Relaxed structures: Cd4Zn2SSe5

One point defect at a time was put into Cd4Zn2SSe5: Se vacancy (site 3 of 5); Cd vacancy (site 3 of 4). The perfect cell has 36 atoms. Its lattice was held, and the atoms relaxed.

Cd4Zn2SSe5 (P3m1), relaxed in PBEsol (GPAW):
{"group": "P3m1", "cell": {"a": 4.148, "c": 20.54}, "sites": [["Cd", "1b", "1/3", "2/3", 0.1676], ["Cd", "1b", "1/3", "2/3", 0.8366], ["Cd", "1c", "2/3", "1/3", 0.3298], ["Cd", "1c", "2/3", "1/3", 0.6603], ["S", "1c", "2/3", "1/3", 0.2076], ["Se", "1b", "1/3", "2/3", 0.0394], ["Se", "1b", "1/3", "2/3", 0.3784], ["Se", "1b", "1/3", "2/3", 0.7094], ["Se", "1c", "2/3", "1/3", 0.5326], ["Se", "1c", "2/3", "1/3", 0.8852], ["Zn", "1b", "1/3", "2/3", 0.4973], ["Zn", "1c", "2/3", "1/3", 0.0041]]}

A neutral Se vacancy (site 3 of 5) in Cd4Zn2SSe5 (P3m1), 36-atom cell, relaxed in r2SCAN (VASP):
{"group": "P31m", "cell": {"a": 7.249, "c": 20.748}, "sites": [["Cd", "1a", 0, 0, 0.1626], ["Cd", "1a", 0, 0, 0.8354], ["Cd", "2b", "1/3", "2/3", 0.1637], ["Cd", "2b", "1/3", "2/3", 0.8248], ["Cd", "3c", 0, 0.6659, 0.3424], ["Cd", "3c", 0, 0.7468, 0.6636], ["S", "3c", 0, 0.6743, 0.7877], ["Se", "1a", 0, 0, 0.2928], ["Se", "1a", 0, 0, 0.9631], ["Se", "2b", "1/3", "2/3", 0.2929], ["Se", "2b", "1/3", "2/3", 0.6307], ["Se", "2b", "1/3", "2/3", 0.9569], ["Se", "3c", 0, 0.6654, 0.1144], ["Se", "3c", 0, 0.6656, 0.4725], ["Zn", "1a", 0, 0, 0.4875], ["Zn", "2b", "1/3", "2/3", 0.5151], ["Zn", "3c", 0, 0.6627, 0.9942]]}

A neutral Se vacancy (site 3 of 5) in Cd4Zn2SSe5 (P3m1), 36-atom cell, relaxed in PBEsol (GPAW):
{"group": "P31m", "cell": {"a": 7.184, "c": 20.54}, "sites": [["Cd", "1a", 0, 0, 0.1623], ["Cd", "1a", 0, 0, 0.835], ["Cd", "2b", "1/3", "2/3", 0.1644], ["Cd", "2b", "1/3", "2/3", 0.8237], ["Cd", "3c", 0, 0.6671, 0.3428], ["Cd", "3c", 0, 0.747, 0.663], ["S", "3c", 0, 0.675, 0.787], ["Se", "1a", 0, 0, 0.2924], ["Se", "1a", 0, 0, 0.9626], ["Se", "2b", "1/3", "2/3", 0.2935], ["Se", "2b", "1/3", "2/3", 0.6316], ["Se", "2b", "1/3", "2/3", 0.9556], ["Se", "3c", 0, 0.6647, 0.1146], ["Se", "3c", 0, 0.6649, 0.4728], ["Zn", "1a", 0, 0, 0.4915], ["Zn", "2b", "1/3", "2/3", 0.515], ["Zn", "3c", 0, 0.6623, 0.9938]]}

A neutral Cd vacancy (site 3 of 4) in Cd4Zn2SSe5 (P3m1), 36-atom cell, spin-polarized, relaxed in r2SCAN (VASP):
{"group": "P31m", "cell": {"a": 7.249, "c": 20.748}, "sites": [["Cd", "1a", 0, 0, 0.3405], ["Cd", "2b", "1/3", "2/3", 0.3439], ["Cd", "2b", "1/3", "2/3", 0.6656], ["Cd", "3c", 0, 0.3252, 0.8272], ["Cd", "3c", 0, 0.3341, 0.1634], ["S", "1a", 0, 0, 0.7866], ["S", "2b", "1/3", "2/3", 0.7898], ["Se", "1a", 0, 0, 0.1139], ["Se", "1a", 0, 0, 0.4678], ["Se", "2b", "1/3", "2/3", 0.1131], ["Se", "2b", "1/3", "2/3", 0.4717], ["Se", "3c", 0, 0.3016, 0.626], ["Se", "3c", 0, 0.3331, 0.9586], ["Se", "3c", 0, 0.3355, 0.2913], ["Zn", "1a", 0, 0, 0.9937], ["Zn", "2b", "1/3", "2/3", 0.993], ["Zn", "3c", 0, 0.33, 0.5096]]}

A neutral Cd vacancy (site 3 of 4) in Cd4Zn2SSe5 (P3m1), 36-atom cell, spin-polarized, relaxed in PBEsol (GPAW):
{"group": "P31m", "cell": {"a": 7.184, "c": 20.54}, "sites": [["Cd", "1a", 0, 0, 0.3408], ["Cd", "2b", "1/3", "2/3", 0.3444], ["Cd", "2b", "1/3", "2/3", 0.6649], ["Cd", "3c", 0, 0.3242, 0.8261], ["Cd", "3c", 0, 0.3342, 0.1637], ["S", "1a", 0, 0, 0.7845], ["S", "2b", "1/3", "2/3", 0.7895], ["Se", "1a", 0, 0, 0.1142], ["Se", "1a", 0, 0, 0.468], ["Se", "2b", "1/3", "2/3", 0.1133], ["Se", "2b", "1/3", "2/3", 0.4721], ["Se", "3c", 0, 0.2968, 0.6275], ["Se", "3c", 0, 0.3329, 0.9577], ["Se", "3c", 0, 0.3357, 0.2916], ["Zn", "1a", 0, 0, 0.9932], ["Zn", "2b", "1/3", "2/3", 0.9924], ["Zn", "3c", 0, 0.33, 0.5104]]}
